Relaxed structures: YHfRu2

Biaxial strain was applied to YHfRu2 in the (001) plane. Positive strain is tensile. The atoms and the rest of the lattice relaxed, so that the only stress is the imposed one.

YHfRu2 (P4/mmm), -1.2% biaxial strain in the (001) plane, relaxed in PBE (GPAW):
{"group": "P4/mmm", "cell": {"a": 3.264, "c": 6.778}, "sites": [["Hf", "1c", 0.5, 0.5, 0], ["Ru", "2g", 0, 0, 0.23], ["Y", "1d", 0.5, 0.5, 0.5]]}

YHfRu2 (P4/mmm), -2.4% biaxial strain in the (001) plane, relaxed in PBE (GPAW):
{"group": "P4/mmm", "cell": {"a": 3.224, "c": 6.844}, "sites": [["Hf", "1c", 0.5, 0.5, 0], ["Ru", "2g", 0, 0, 0.2297], ["Y", "1d", 0.5, 0.5, 0.5]]}

YHfRu2 (P4/mmm), -3.6% biaxial strain in the (001) plane, relaxed in PBE (GPAW):
{"group": "P4/mmm", "cell": {"a": 3.185, "c": 6.919}, "sites": [["Hf", "1c", 0.5, 0.5, 0], ["Ru", "2g", 0, 0, 0.2292], ["Y", "1d", 0.5, 0.5, 0.5]]}

YHfRu2 (P4/mmm), -3.6% biaxial strain in the (001) plane, other dimensions held, relaxed in PBE (GPAW):
{"group": "P4/mmm", "cell": {"a": 3.185, "c": 6.723}, "sites": [["Hf", "1c", 0.5, 0.5, 0], ["Ru", "2g", 0, 0, 0.232], ["Y", "1d", 0.5, 0.5, 0.5]]}
